Relaxed structures: Ge2Sn2S3Te

In Ge2Sn2S3Te, every Sn atom was replaced by Mg, Zn, Cd or Hg. Each began in the structure of Ge2Sn2S3Te, and the atoms and the lattice relaxed within its symmetry.

Ge2Zn2S3Te (Cm), held on the lattice of Ge2Sn2S3Te, relaxed in PBEsol (GPAW):
{"group": "Cm", "cell": {"a": 13.605, "b": 4.007, "c": 6.983, "beta": 99.91}, "sites": [["Ge", "2a", 0.2337, 0.5, 0.1902], ["Ge", "2a", 0.4782, 0.5, 0.0764], ["S", "2a", 0.1007, 0, 0.3686], ["S", "2a", 0.3119, 0.5, 0.6], ["S", "2a", 0.3267, 0, 0.0926], ["Te", "2a", 0.0603, 0.5, 0.8649], ["Zn", "2a", 0.138, 0.5, 0.5435], ["Zn", "2a", 0.3506, 0, 0.7639]]}
